Monoclinic Sc2In2YAlN6 from first principles

This crystal was built from ScInAlN3 (Cc; itself made from InAl2N3 by substitution) by rearranging the Sc and In atoms into a pattern of space group Cm, then making a 2 + 2 superlattice of Al and Ga (001) planes ({0001} on the underlying hexagonal axes), then replacing Ga by Y.

The geometry is from PBE (VASP, 520 eV cutoff) under symmetry constraints. Single-point runs followed with the hybrid HSE06 (VASP). Values from the machine-learned potential PET-OMat-S follow a separate relaxation.

Computing times, on virtual CPUs of a shared server
Method | k-points | One run
PBE (VASP) | 4×4×2 | 4.7 min on 4 CPUs
r2SCAN (VASP) | 4×4×2 | 6.6 min on 8 CPUs
HSE06 (VASP) | 2×2×1 | 8.3 min on 4 CPUs
PET-OMat-S | n/a | under 1 s on 1 CPU
One run is the wall time to compute the 24-atom cell from scratch, at fixed geometry with those k-points, plus any analysis of its bands, orbitals and charges, which differs between methods.

Monoclinic, Cm (No. 8), with a = 6.134 Å, b = 10.646 Å, c = 10.920 Å, β = 90.1°
N 4b (0.496, 0.1715, 0.5673), 4b (0.016, 0.3509, 0.0649), 2a (0.012, 0, 0.5724), 2a (0.965, 0, 0.0644), 2a (0.648, 0, 0.8288), 2a (0.685, 0, 0.3009), 4b (0.179, 0.1776, 0.8196), 4b (0.148, 0.1534, 0.2913)
Y 2a (0.004, 0, 0.7767), 2a (0.673, 0, 0.5062)
Al 2a (0.986, 0, 0.2446), 2a (0.661, 0, 0.0062)
Sc 4b (0.001, 0.3328, 0.7656), 4b (0.498, 0.1633, 0.2533)
In 4b (0.165, 0.1643, 0.4988), 4b (0.167, 0.1688, 0.0181)

Method | Band gap (eV) | Formation energy (eV/atom) | Volume per atom (Å³) | Bulk modulus (GPa)
PBE | 1.67 | −0.959 | 14.86 | n/a
HSE06 | 2.79 | n/a | n/a | n/a
PET-OMat-S | n/a | −1.015 | 14.86 | 126

In PBE the gap is indirect; the valence edge is mainly N p.

At 0 K, PET-OMat-S finds no imaginary vibration at the zone centre.